Relaxed structures: Zr3Ru3VSi2

Films of Zr3Ru3VSi2 with (10-10) faces were cut to different thicknesses. Each has the bulk's composition, and bare surfaces. Indices refer to the conventional cell of the ordered crystal (P-62m). The in-plane lattice was held at the bulk's, and all atoms relaxed.

The (10-10) surface of Zr3Ru3VSi2 (P-62m), 5.7 Å film, relaxed in PBE:
9
Lattice="6.6211 0 0 0 3.8675 0 0 0 17.9938" pbc="T T F"
Zr 4.741 1.934 6.706
Si 0.043 0 7.048
Ru 2.476 0 7.614
Ru 4.963 0 8.997
Zr 0.433 1.934 8.997
V 3.257 1.934 8.997
Ru 2.476 0 10.38
Si 0.043 0 10.946
Zr 4.741 1.934 11.288

The (10-10) surface of Zr3Ru3VSi2 (P-62m), 11.5 Å film, relaxed in PBE:
18
Lattice="6.6211 0 0 0 3.8675 0 0 0 23.728" pbc="T T F"
Zr 4.773 1.934 6.669
Si 0.042 0 7.038
Ru 2.469 0 7.657
Ru 4.949 0 8.998
Zr 0.415 1.934 8.982
V 3.299 1.934 8.97
Ru 2.485 0 10.428
Si 6.62 0 10.909
Zr 4.742 1.934 11.476
Zr 1.431 1.934 12.252
Si 3.31 0 12.819
Ru 5.795 0 13.3
Ru 1.639 0 14.73
Zr 3.725 1.934 14.746
V 6.609 1.934 14.758
Ru 5.78 0 16.071
Si 3.353 0 16.69
Zr 1.463 1.934 17.059

The (10-10) surface of Zr3Ru3VSi2 (P-62m), 17.2 Å film, relaxed in PBE:
27
Lattice="6.6211 0 0 0 3.8675 0 0 0 29.4622" pbc="T T F"
Zr 4.772 1.934 6.668
Si 0.041 0 7.038
Ru 2.467 0 7.659
Ru 4.947 0 8.996
Zr 0.411 1.934 8.982
V 3.303 1.934 8.974
Ru 2.484 0 10.427
Si 6.614 0 10.91
Zr 4.743 1.934 11.476
Zr 1.445 1.934 12.228
Si 3.317 0 12.821
Ru 5.809 0 13.324
Ru 1.63 0 14.731
Zr 3.744 1.934 14.731
V 6.617 1.934 14.731
Ru 5.809 0 16.138
Si 3.317 0 16.642
Zr 1.445 1.934 17.234
Zr 4.743 1.934 17.987
Si 6.614 0 18.552
Ru 2.484 0 19.035
Ru 4.947 0 20.467
Zr 0.411 1.934 20.48
V 3.303 1.934 20.489
Ru 2.467 0 21.803
Si 0.041 0 22.424
Zr 4.772 1.934 22.794

The (10-10) surface of Zr3Ru3VSi2 (P-62m), 22.9 Å film, relaxed in PBE:
36
Lattice="6.6211 0 0 0 3.8675 0 0 0 35.1964" pbc="T T F"
Zr 4.767 1.934 6.664
Si 0.037 0 7.037
Ru 2.468 0 7.657
Ru 4.947 0 8.995
Zr 0.409 1.934 8.98
V 3.302 1.934 8.972
Ru 2.482 0 10.426
Si 6.615 0 10.907
Zr 4.742 1.934 11.475
Zr 1.445 1.934 12.228
Si 3.316 0 12.821
Ru 5.809 0 13.322
Ru 1.629 0 14.728
V 0 1.934 14.733
Zr 3.743 1.934 14.731
Ru 5.81 0 16.138
Si 3.312 0 16.644
Zr 1.444 1.934 17.23
Zr 4.755 1.934 17.967
Si 0.002 0 18.552
Ru 2.5 0 19.059
Ru 4.94 0 20.468
Zr 0.432 1.934 20.466
V 3.31 1.934 20.463
Ru 2.499 0 21.875
Si 0.006 0 22.376
Zr 4.756 1.934 22.968
Zr 1.432 1.934 23.722
Si 3.304 0 24.289
Ru 5.793 0 24.77
Ru 1.636 0 26.201
Zr 3.72 1.934 26.216
V 6.613 1.934 26.224
Ru 5.779 0 27.54
Si 3.347 0 28.16
Zr 1.457 1.934 28.532
